Relaxed structures: HgZnSn2Sb4

In HgZnSn2Sb4, a fraction x of the Hg atoms was replaced by Cd. Every composition used one cell of 16 atoms with 2 of these sites, and the atoms and the lattice relaxed.

CdHgZn2Sn4Sb8 (C2), relaxed in PBEsol (VASP):
{"group": "C2", "cell": {"a": 9.013, "b": 12.894, "c": 9.021, "beta": 90.05}, "sites": [["Cd", "2b", 0, 0.9955, 0.5], ["Hg", "2a", 0, 0.9898, 0], ["Sb", "4c", 0.0142, 0.3668, 0.7504], ["Sb", "4c", 0.0156, 0.875, 0.252], ["Sb", "4c", 0.236, 0.1288, 0.9872], ["Sb", "4c", 0.2391, 0.1304, 0.5128], ["Sn", "2a", 0, 0.5076, 0], ["Sn", "2b", 0, 0.5068, 0.5], ["Sn", "4c", 0.2378, 0.7512, 0.7507], ["Zn", "4c", 0.2357, 0.748, 0.2489]]}

CdZnSn2Sb4 (Ama2), relaxed in r2SCAN (VASP):
{"group": "Ama2", "cell": {"a": 9.079, "b": 9.086, "c": 12.949}, "sites": [["Cd", "4a", 0, 0, 0.9934], ["Sb", "4b", 0.25, 0.0134, 0.8753], ["Sb", "4b", 0.25, 0.4866, 0.8664], ["Sb", "8c", 0.0115, 0.26, 0.6295], ["Sn", "4a", 0, 0, 0.5067], ["Sn", "4b", 0.25, 0.2634, 0.2516], ["Zn", "4b", 0.25, 0.2313, 0.7477]]}

CdZnSn2Sb4 (Ama2), relaxed in PBEsol (VASP):
{"group": "Ama2", "cell": {"a": 9.018, "b": 9.013, "c": 12.889}, "sites": [["Cd", "4a", 0, 0, 0.9933], ["Sb", "4b", 0.25, 0.0148, 0.8755], ["Sb", "4b", 0.25, 0.4854, 0.8661], ["Sb", "8c", 0.0128, 0.2618, 0.6296], ["Sn", "4a", 0, 0, 0.5067], ["Sn", "4b", 0.25, 0.2626, 0.2513], ["Zn", "4b", 0.25, 0.2338, 0.7481]]}
